Relaxed structures: Sn

One point defect at a time was put into pure Sn: Sn vacancy (site 1 of 2); Sn interstitial. The perfect cell has 32 atoms. Its lattice was held, and the atoms relaxed.

A neutral Sn vacancy (site 1 of 2) in Sn (P63/mmc), 32-atom cell, relaxed in PBEsol (VASP):
{"group": "P3m1", "cell": {"a": 9.236, "c": 15.115}, "sites": [["Sn", "1a", 0, 0, 0.1649], ["Sn", "1a", 0, 0, 0.355], ["Sn", "1b", "1/3", "2/3", 0.0941], ["Sn", "1b", "1/3", "2/3", 0.5401], ["Sn", "1b", "1/3", "2/3", 0.9072], ["Sn", "1c", "2/3", "1/3", 0.6528], ["Sn", "1c", "2/3", "1/3", 0.8421], ["Sn", "3d", 0.0042, 0.5021, 0.1673], ["Sn", "3d", 0.0511, 0.5255, 0.3603], ["Sn", "3d", 0.168, 0.336, 0.8384], ["Sn", "3d", 0.1762, 0.3524, 0.6462], ["Sn", "3d", 0.329, 0.1645, 0.5908], ["Sn", "3d", 0.3326, 0.1663, 0.908], ["Sn", "3d", 0.3332, 0.1666, 0.0984], ["Sn", "3d", 0.3462, 0.1731, 0.4031]]}

A neutral Sn interstitial in Sn (P63/mmc), 32-atom cell, relaxed in PBEsol (VASP):
33
Lattice="0 7.9982 4.6178 0 -7.9982 4.6178 15.1153 0 0" pbc="T T T"
Sn 1.274 0.1 0.085
Sn 13.553 0.1 0.085
Sn 9.036 0.194 0.25
Sn 13.725 -3.932 2.337
Sn 2.313 -1.297 2.322
Sn 5.157 -1.23 2.282
Sn 12.384 1.404 2.344
Sn 1.4 4.038 2.34
Sn 6.124 -3.893 2.405
Sn 13.682 3.981 2.434
Sn 9.456 1.661 2.79
Sn 10.713 -1.533 2.916
Sn 9.824 5.411 4.497
Sn 2.313 -5.263 4.612
Sn 5.157 -5.331 4.65
Sn 6.108 0.001 4.647
Sn 1.4 0.083 4.623
Sn 13.682 0.194 4.621
Sn 2.498 2.7 4.59
Sn 10.713 -4.631 4.704
Sn 12.885 -2.569 4.698
Sn 5.362 2.738 4.654
Sn 12.674 5.407 4.674
Sn 8.846 -0.659 5.004
Sn 8.846 -3.26 6.505
Sn 6.108 -3.899 6.899
Sn 9.824 1.265 6.891
Sn 1.43 4.012 6.862
Sn 8.962 4.034 6.899
Sn 5.047 -1.265 6.956
Sn 2.2 -1.242 6.998
Sn 12.674 1.42 6.976
Sn 6.203 0.033 9.205
